Relaxed structures: Ta3Zn

In Ta3Zn, every Ta atom was replaced by Nb or Hf. Each began in the structure of Ta3Zn, and the atoms and the lattice relaxed within its symmetry.

Hf3Zn (Pmm2), held on the lattice of Ta3Zn, relaxed in PBEsol (VASP):
{"group": "Pmm2", "cell": {"a": 2.815, "b": 4.766, "c": 5.073}, "sites": [["Hf", "1b", 0, 0.5, 0.168], ["Hf", "1c", 0.5, 0, 0.322], ["Hf", "1d", 0.5, 0.5, 0.6777], ["Zn", "1a", 0, 0, 0.8323]]}
